Relaxed structures: SrCd2N2

In SrCd2N2, a fraction x of the Sr atoms was replaced by Ba. Every composition used one cell of 15 atoms with 3 of these sites, and the atoms and the lattice relaxed.

SrCd2N2 (P-3m1), relaxed in N12 (VASP):
{"group": "P-3m1", "cell": {"a": 3.786, "c": 6.586}, "sites": [["Cd", "2d", "1/3", "2/3", 0.3579], ["N", "2d", "1/3", "2/3", 0.758], ["Sr", "1a", 0, 0, 0]]}

BaSr2Cd6N6 (P-31m), relaxed in PBEsol (VASP):
{"group": "P-31m", "cell": {"a": 6.596, "c": 6.653}, "sites": [["Ba", "1a", 0, 0, 0], ["Cd", "6k", 0, 0.3342, 0.6397], ["N", "6k", 0, 0.3372, 0.2489], ["Sr", "2c", "1/3", "2/3", 0]]}

BaSr2Cd6N6 (P-31m), relaxed in N12 (VASP):
{"group": "P-31m", "cell": {"a": 6.621, "c": 6.65}, "sites": [["Ba", "1a", 0, 0, 0], ["Cd", "6k", 0, 0.3342, 0.3612], ["N", "6k", 0, 0.3377, 0.7515], ["Sr", "2c", "1/3", "2/3", 0]]}

Ba2SrCd6N6 (P-31m), relaxed in PBEsol (VASP):
{"group": "P-31m", "cell": {"a": 6.641, "c": 6.721}, "sites": [["Ba", "2c", "1/3", "2/3", 0], ["Cd", "6k", 0, 0.3322, 0.3629], ["N", "6k", 0, 0.3297, 0.7455], ["Sr", "1a", 0, 0, 0]]}

Ba2SrCd6N6 (P-31m), relaxed in N12 (VASP):
{"group": "P-31m", "cell": {"a": 6.673, "c": 6.721}, "sites": [["Ba", "2c", "1/3", "2/3", 0], ["Cd", "6k", 0, 0.332, 0.6358], ["N", "6k", 0, 0.3292, 0.2543], ["Sr", "1a", 0, 0, 0]]}

BaCd2N2 (P-3m1), relaxed in r2SCAN (VASP):
{"group": "P-3m1", "cell": {"a": 3.893, "c": 6.857}, "sites": [["Ba", "1a", 0, 0, 0], ["Cd", "2d", "1/3", "2/3", 0.3663], ["N", "2d", "1/3", "2/3", 0.738]]}

BaCd2N2 (P-3m1), relaxed in PBEsol (VASP):
{"group": "P-3m1", "cell": {"a": 3.856, "c": 6.79}, "sites": [["Ba", "1a", 0, 0, 0], ["Cd", "2d", "1/3", "2/3", 0.3652], ["N", "2d", "1/3", "2/3", 0.7404]]}

BaCd2N2 (P-3m1), relaxed in N12 (VASP):
{"group": "P-3m1", "cell": {"a": 3.877, "c": 6.793}, "sites": [["Ba", "1a", 0, 0, 0], ["Cd", "2d", "1/3", "2/3", 0.6333], ["N", "2d", "1/3", "2/3", 0.2597]]}
